Computed properties of La3Ru2Sn3 (C2/m)

The starting structure is a calculated one from the Alexandria database (agm002236100).

How was it computed?
We optimised the atoms and lattice with plane-wave r2SCAN in our DFT code, keeping the symmetry. For comparison we relaxed it with the hybrid HSE06 (our DFT code), PBEsol (our DFT code) and the machine-learned potential PET-OMat-S.

Computing times, on virtual CPUs of a shared AMD EPYC server
Method | k-points | One run
r2SCAN (our DFT code) | 8×8×7 | 2.9 min on 1 CPU
PBEsol (our DFT code) | 8×8×7 | 91 s on 1 CPU
r2SCAN+SOC (our DFT code) | 8×8×7 | 2 min on 4 CPUs
MS-B86bl (VASP) | 8×8×7 | not given
HSE06 (our DFT code) | 7×7×6 | 73 s on 8 CPUs
PET-OMat-S | n/a | under 1 s on 1 CPU
PBEsol+DMFT (w2dynamics) | 8×8×8 | not given
One run is the wall time to compute the 8-atom cell from scratch, at fixed geometry with those k-points, plus any analysis of its bands, orbitals and charges, which differs between methods. DMFT's k-points and times are for primitive cells, which can have fewer atoms, and one run covers its bands and all the iterations of its loop.

HSE06 tends to make a metal's bands too wide and its moments too large, so a GGA is often nearer to measurement. The density of states is a broadened average over interpolated bands, and can be 20% or more from the value at the Fermi level itself.

Where are the atoms?
data_La3Ru2Sn3
_symmetry_space_group_name_H-M 'C2/m'
_symmetry_Int_Tables_number 12
_cell_length_a 16.819
_cell_length_b 4.827
_cell_length_c 5.195
_cell_angle_alpha 90
_cell_angle_beta 98.48
_cell_angle_gamma 90
loop_
_atom_site_label
_atom_site_fract_x
_atom_site_fract_y
_atom_site_fract_z
Ru1 0.2072 0 0.0964
Sn1 0 0.5 0.5
Sn2 0.6403 0 0.0505
La1 0 0 0
La2 0.1682 0 0.5726

What does the calculation predict?
Property | r2SCAN | HSE06 | PBEsol | PET-OMat-S
Formation energy (eV/atom) | −0.683 | −0.719 | −0.625 | −0.607
Volume per atom (Å³) | 26.07 | 25.89 | 25.02 | 26.33
Bulk modulus (GPa) | 69 | 67 | 74 | 66
Density of states at E_F (states/eV per atom) | 0.55 | 0.49 | 0.59 | n/a
Shear modulus (GPa) | 34 | 35 | 36 | 34
Debye temperature from elasticity (K) | 234 | 238 | 240 | 233
Highest phonon at Γ (cm⁻¹) | n/a | n/a | 233 | 227

It has no band gap in r2SCAN. It has none in HSE06 either. Dynamical mean-field theory (PBEsol+DMFT in w2dynamics; U = 4.7 eV and J = 0.62 eV on Ru d; no 4f states) describes the paramagnet at 600 K. Such results depend on U and J. The paramagnet is a Fermi liquid. It has a mass enhancement of 1.1 and no large unscreened d moment.

What is known of its stability?
At 0 K, PBEsol finds no imaginary vibration at the zone centre.